Computed properties of TaTiRu4Rh2Al4 (I4mm)

TaTiRu4Rh2Al4 was built from NbRu2RhAl2 (P4mm; itself made from RuAl by substitution) by replacing Nb by Ti, then replacing 50% of the Ti by Ta in an ordered pattern.

Structure relaxed by r2SCAN in the program VASP. Also run on that structure: AM05 (VASP). Relaxed separately: PBEsol (GPAW) and the machine-learned potential MACE-MPA-0.

Computing times, on virtual CPUs of a shared Intel Xeon server
Method | k-points | One run
r2SCAN (VASP) | 7×7×7 | not given
r2SCAN (GPAW) | 7×7×7 | 20 min on 8 CPUs
PBEsol (GPAW) | 7×7×7 | 4.5 min on 8 CPUs
AM05 (VASP) | 7×7×7 | not given
rMS-RPBEl (VASP) | 7×7×7 | not given
LAK (VASP) | 7×7×7 | not given
MACE-MPA-0 | n/a | under 1 s on 1 CPU
One run is the wall time to compute the 12-atom cell from scratch, at fixed geometry with those k-points, plus any analysis of its bands, orbitals and charges, which differs between methods.

The density of states is a broadened average over interpolated bands, and can be 20% or more from the value at the Fermi level itself.

data_TaTiRu4Rh2Al4
_symmetry_space_group_name_H-M 'I4mm'
_symmetry_Int_Tables_number 107
_cell_length_a 4.321
_cell_length_b 4.321
_cell_length_c 17.985
_cell_angle_alpha 90
_cell_angle_beta 90
_cell_angle_gamma 90
loop_
_atom_site_label
_atom_site_fract_x
_atom_site_fract_y
_atom_site_fract_z
Al1 0 0 0.1723
Al2 0 0 0.6713
Al3 0 0 0.3275
Al4 0 0 0.8264
Ta1 0 0 0.0024
Ti1 0 0 0.5033
Ru1 0 0.5 0.0839
Ru2 0 0.5 0.25
Rh1 0 0.5 0.4145

At 0 K, MACE-MPA-0 finds no imaginary vibration in a supercell of 48 atoms. Its r2SCAN energy of mixing from TiRu2RhAl2 and TaRu2RhAl2 in the P4mm structure is −15 meV/atom.

Formation energy (eV/atom): r2SCAN gives −0.868, PBEsol gives −0.759, MACE-MPA-0 gives −0.779
Volume per atom (Å³): r2SCAN gives 13.99, PBEsol gives 13.89, MACE-MPA-0 gives 14.21
Bulk modulus (GPa): MACE-MPA-0 gives 212
Density of states within 0.4 eV of E_F (states/eV per atom): r2SCAN gives 0.28, PBEsol gives 0.35, AM05 gives 0.35

It has no band gap in r2SCAN.